Relaxed structures: ZrMoS4

In a sheet of ZrMoS4, every Zr atom was replaced by Sn or Hf. Each began in the structure of ZrMoS4, and the atoms and the in-plane lattice relaxed within its symmetry.

A sheet of SnMoS4, relaxed in PBEsol (Quantum ESPRESSO):
6
Lattice="6.2333 0 0 0 3.2824 0 0 0 16.1868" pbc="T T F"
S 1.271 1.641 6.534
S 3.971 0 6.562
Sn 6.175 0 8.093
Mo 3.081 1.641 8.093
S 3.971 0 9.625
S 1.271 1.641 9.653
